Crystal record: In8As7Sb (I-42m)

The starting structure is that of InAs (F-43m), with 1/8 of the As replaced by Sb in one ordered arrangement.

Method
Structure relaxed by r2SCAN in the program VASP. Also run on that structure: the hybrid HSE06 (VASP). Relaxed separately: PBEsol (VASP).

Computing times, on virtual CPUs of a shared Intel Xeon server
Method | k-points | One run
r2SCAN (VASP) | 4×4×4 | not given
r2SCAN (GPAW) | 4×4×4 | 11 min on 8 CPUs
PBEsol (VASP) | 4×4×4 | not given
r2SCAN+rVV10 (VASP) | 4×4×4 | not given
HSE06 (VASP) | 3×3×3 | not given
revM11 (VASP) | 3×3×3 | not given
One run is the wall time to compute the 16-atom cell from scratch, at fixed geometry with those k-points, plus any analysis of its bands, orbitals and charges, which differs between methods.

Spin-orbit coupling is left out of the properties listed below, though the crystal holds Sb.

Properties
Method | Band gap (eV) | Formation energy (eV/atom) | Volume per atom (Å³)
r2SCAN | 0.00 | −0.366 | 29.30
HSE06 | 0.28 | n/a | n/a
PBEsol | 0.00 | −0.173 | 29.00

It has no band gap in r2SCAN. revM11 typically makes a semiconductor's gap 4.3 eV too wide. The hybrid revM11 in the program VASP disagrees on the band gap, giving 3.76 eV.

Stability
At 0 K, the machine-learned potential MACE-MPA-0 finds no imaginary vibration in a supercell of 64 atoms.

Structure
The crystal is tetragonal (I-42m). Its primitive cell in fractional coordinates:
a, b, c = 6.17, 6.17, 13.067 Å; α, β, γ = 103.66°, 76.34°, 90°
As 0.8727 0.6273 0.2545
As 0.3727 0.1273 0.2545
As 0.7519 0.2481 0.4962
As 0.1273 0.3727 0.7455
As 0.2481 0.7519 0.5038
As 0.6273 0.8727 0.7455
As 0 0 0
In 0.5567 0.9341 0.3774
In 0.0659 0.4433 0.3774
In 0.4433 0.5567 0.6226
In 0.8259 0.6943 0.8685
In 0.1741 0.8259 0.1315
In 0.9341 0.0659 0.6226
In 0.3057 0.1741 0.8685
In 0.6943 0.3057 0.1315
Sb 0.5 0.5 0